Relaxed structures: HfZrS2Se2

In HfZrS2Se2, one Se atom in 8 was replaced by Cl or As. All runs used one cell of 24 atoms, in which the atoms and the lattice relaxed.

Cl substituting for Se in HfZrS2Se2 (P-3m1), 1 in 8, relaxed in r2SCAN+D3(BJ) (VASP):
{"group": "P3m1", "cell": {"a": 7.366, "c": 12.049}, "sites": [["Cl", "1a", 0, 0, 0.1236], ["Hf", "1c", "2/3", "1/3", 0.0012], ["Hf", "3d", 0.1708, 0.3415, 0.9985], ["S", "1a", 0, 0, 0.6199], ["S", "1b", "1/3", "2/3", 0.3812], ["S", "3d", 0.333, 0.1665, 0.3805], ["S", "3d", 0.5003, 0.0005, 0.6198], ["Se", "1b", "1/3", "2/3", 0.8661], ["Se", "3d", 0.0021, 0.5011, 0.1326], ["Se", "3d", 0.3307, 0.1654, 0.8708], ["Zr", "1c", "2/3", "1/3", 0.5], ["Zr", "3d", 0.1666, 0.3333, 0.5005]]}

Cl substituting for Se in HfZrS2Se2 (P-3m1), 1 in 8, relaxed in PBE+D3(BJ) (GPAW):
{"group": "P3m1", "cell": {"a": 7.299, "c": 11.816}, "sites": [["Cl", "1a", 0, 0, 0.1283], ["Hf", "1c", "2/3", "1/3", 0.001], ["Hf", "3d", 0.1705, 0.341, 0.9984], ["S", "1a", 0, 0, 0.6238], ["S", "1b", "1/3", "2/3", 0.3777], ["S", "3d", 0.3334, 0.1667, 0.3772], ["S", "3d", 0.5001, 0.0003, 0.6238], ["Se", "1b", "1/3", "2/3", 0.8603], ["Se", "3d", 0.002, 0.501, 0.1381], ["Se", "3d", 0.3308, 0.1654, 0.8647], ["Zr", "1c", "2/3", "1/3", 0.5007], ["Zr", "3d", 0.1666, 0.3332, 0.5006]]}

As substituting for Se in HfZrS2Se2 (P-3m1), 1 in 8, relaxed in r2SCAN+D3(BJ) (VASP):
{"group": "P3m1", "cell": {"a": 7.368, "c": 12.098}, "sites": [["As", "1a", 0, 0, 0.1356], ["Hf", "1c", "2/3", "1/3", 0.0001], ["Hf", "3d", 0.1646, 0.3292, 0.0007], ["S", "1a", 0, 0, 0.6184], ["S", "1b", "1/3", "2/3", 0.381], ["S", "3d", 0.3324, 0.1662, 0.3807], ["S", "3d", 0.5003, 0.0006, 0.618], ["Se", "1b", "1/3", "2/3", 0.8696], ["Se", "3d", 0.3352, 0.1676, 0.8681], ["Se", "3d", 0.5005, 0.0009, 0.1317], ["Zr", "1c", "2/3", "1/3", 0.4984], ["Zr", "3d", 0.1667, 0.3334, 0.4998]]}

As substituting for Se in HfZrS2Se2 (P-3m1), 1 in 8, relaxed in PBE+D3(BJ) (GPAW):
{"group": "P3m1", "cell": {"a": 7.298, "c": 11.809}, "sites": [["As", "1a", 0, 0, 0.143], ["Hf", "1c", "2/3", "1/3", 0.0001], ["Hf", "3d", 0.1649, 0.3299, 0.001], ["S", "1a", 0, 0, 0.6228], ["S", "1b", "1/3", "2/3", 0.3769], ["S", "3d", 0.3307, 0.1653, 0.3757], ["S", "3d", 0.5009, 0.0018, 0.6218], ["Se", "1b", "1/3", "2/3", 0.8636], ["Se", "3d", 0.3349, 0.1674, 0.8621], ["Se", "3d", 0.5004, 0.0009, 0.1383], ["Zr", "1c", "2/3", "1/3", 0.4964], ["Zr", "3d", 0.1668, 0.3336, 0.5]]}
